Relaxed structures: PdNiInSb

Films of PdNiInSb with (100) faces were cut to different thicknesses. Each has the bulk's composition, and bare surfaces. Indices refer to the conventional cell of the ordered crystal (Pmn21). The in-plane lattice was held at the bulk's, and all atoms relaxed.

PdNiInSb (Pmn21), relaxed in PBEsol:
{"group": "Pmn2_1", "cell": {"a": 3.644, "b": 6.29, "c": 6.208}, "sites": [["In", "2a", 0, 0.4661, 0.1068], ["Ni", "2a", 0, 0.2253, 0.6686], ["Pd", "2a", 0, 0.7767, 0.817], ["Sb", "2a", 0, 0.9148, 0.4075]]}

The (100) surface of PdNiInSb (Pmn21), 3.6 Å film, relaxed in r2SCAN:
8
Lattice="6.2838 0 0 0 6.3071 0 0 0 14.8233" pbc="T T F"
Sb 6.219 2.969 5.921
Pd 5.113 5.142 6.783
In 2.826 0.057 7.343
Ni 5.059 1.293 7.283
In 3.458 3.21 7.48
Ni 1.225 4.447 7.54
Pd 1.171 1.988 8.041
Sb 0.065 6.123 8.903

The (100) surface of PdNiInSb (Pmn21), 3.6 Å film, relaxed in PBEsol:
8
Lattice="6.2915 0 0 0 6.2087 0 0 0 14.8233" pbc="T T F"
Sb 6.251 2.916 5.913
Pd 5.126 5.053 6.783
Ni 5.067 1.284 7.288
In 2.846 0.059 7.355
In 3.445 3.164 7.468
Ni 1.224 4.389 7.535
Pd 1.166 1.949 8.04
Sb 0.04 6.021 8.91

The (100) surface of PdNiInSb (Pmn21), 5.5 Å film, relaxed in r2SCAN:
12
Lattice="6.2838 0 0 0 6.3071 0 0 0 16.6465" pbc="T T F"
Pd 4.974 5.094 6.425
Sb 5.93 2.649 6.485
In 2.793 0.258 6.609
Ni 1.383 4.341 7.021
Ni 4.643 1.393 8.323
Pd 1.57 1.997 8.323
In 3.565 3.763 8.323
Sb 0.175 6.007 8.323
Ni 1.383 4.341 9.625
In 2.793 0.258 10.038
Sb 5.93 2.649 10.161
Pd 4.974 5.094 10.221

The (100) surface of PdNiInSb (Pmn21), 5.5 Å film, relaxed in PBEsol:
12
Lattice="6.2915 0 0 0 6.2087 0 0 0 16.6465" pbc="T T F"
Pd 5.003 5.044 6.436
Sb 5.923 2.585 6.539
In 2.784 0.243 6.595
Ni 1.386 4.263 7.02
Ni 4.584 1.33 8.323
Pd 1.609 1.974 8.323
In 3.579 3.747 8.323
Sb 0.194 5.932 8.323
Ni 1.386 4.263 9.627
In 2.784 0.243 10.052
Sb 5.923 2.585 10.107
Pd 5.003 5.044 10.211

The (100) surface of PdNiInSb (Pmn21), 7.3 Å film, relaxed in r2SCAN:
16
Lattice="6.2838 0 0 0 6.3071 0 0 0 18.4698" pbc="T T F"
Sb 5.921 2.615 6.241
Pd 5.025 5.092 6.544
In 2.876 0.287 6.705
Ni 1.406 4.344 6.821
Ni 4.846 1.334 8.184
Pd 1.456 1.997 8.208
In 3.476 3.708 8.236
Sb 0.356 5.851 8.406
Sb 5.928 2.697 10.064
In 2.808 0.555 10.234
Ni 1.437 4.488 10.286
Pd 4.828 5.151 10.262
Ni 4.878 1.19 11.648
In 3.408 3.44 11.764
Pd 1.259 1.938 11.926
Sb 0.362 5.769 12.229

The (100) surface of PdNiInSb (Pmn21), 7.3 Å film, relaxed in PBEsol:
16
Lattice="6.2915 0 0 0 6.2087 0 0 0 18.4698" pbc="T T F"
Sb 5.888 2.549 6.302
Pd 5.035 5.041 6.578
In 2.851 0.285 6.697
Ni 1.391 4.262 6.824
Ni 4.802 1.267 8.229
Pd 1.452 1.99 8.228
In 3.472 3.679 8.258
Sb 0.372 5.761 8.428
Sb 5.92 2.657 10.042
In 2.819 0.575 10.212
Ni 1.49 4.371 10.24
Pd 4.84 5.094 10.242
Ni 4.9 1.158 11.646
In 3.44 3.39 11.772
Pd 1.256 1.937 11.891
Sb 0.404 5.653 12.168
